Mg5S3Se2 (I-4m2)

Mg5S3Se2 was modelled from Cd5S3Se2 (I-4m2; itself made from CdS by substitution) by replacing Cd by Mg.

How was it computed?
r2SCAN: meta-GGA DFT (VASP), gave the structure
PBEsol: plane-wave DFT (VASP), relaxed for itself
PET-OMAD-S: machine-learned potential, relaxed for itself
revTPSS: meta-GGA DFT (VASP), at the r2SCAN geometry

Computing times, on virtual CPUs of a shared Intel Xeon server
Method | k-points | One run
r2SCAN (VASP) | 7×7×7 | 4.4 min on 2 CPUs
PBEsol (VASP) | 7×7×7 | 2 min on 1 CPU
revTPSS (VASP) | 7×7×7 | 15 min on 1 CPU
PET-OMAD-S | n/a | under 1 s on 1 CPU
One run is the wall time to compute the 10-atom cell from scratch, at fixed geometry with those k-points, plus any analysis of its bands, orbitals and charges, which differs between methods.

The formation energy's elemental references include the S8 molecule.

Where are the atoms?
The crystal is tetragonal (I-4m2). Its primitive cell in extended XYZ format, in Å:
10
Lattice="0 -4.0834 0 -4.0834 0 0 2.0417 -2.0417 -14.3679" pbc="T T T"
S -2.042 -4.083 -4.445
S -2.042 -4.083 -9.923
S 0 -2.042 -7.184
Se 0 -2.042 -1.536
Se 0 -2.042 -12.832
Mg 0 -4.083 -8.552
Mg -2.042 -2.042 -5.816
Mg 0 -4.083 -3.067
Mg -2.042 -2.042 0
Mg -2.042 -2.042 -11.301

What does the calculation predict?
Property | r2SCAN | PBEsol | PET-OMAD-S | revTPSS
Band gap (eV) | 3.57 | 2.77 | n/a | 3.15
Formation energy (eV/atom) | −1.575 | −1.328 | −1.332 | n/a
Volume per atom (Å³) | 23.96 | 23.91 | 23.92 | n/a
Bulk modulus (GPa) | n/a | n/a | 52 | n/a
Harmonic-mean electron mass (m_e) | 0.253 | 0.223 | n/a | 0.239

In r2SCAN the gap is nearly direct; the valence edge is mainly Se p; the conduction edge is mainly S s, Mg s and Se s.

What is known of its stability?
At 0 K, PET-OMAD-S finds no imaginary vibration in a supercell of 40 atoms.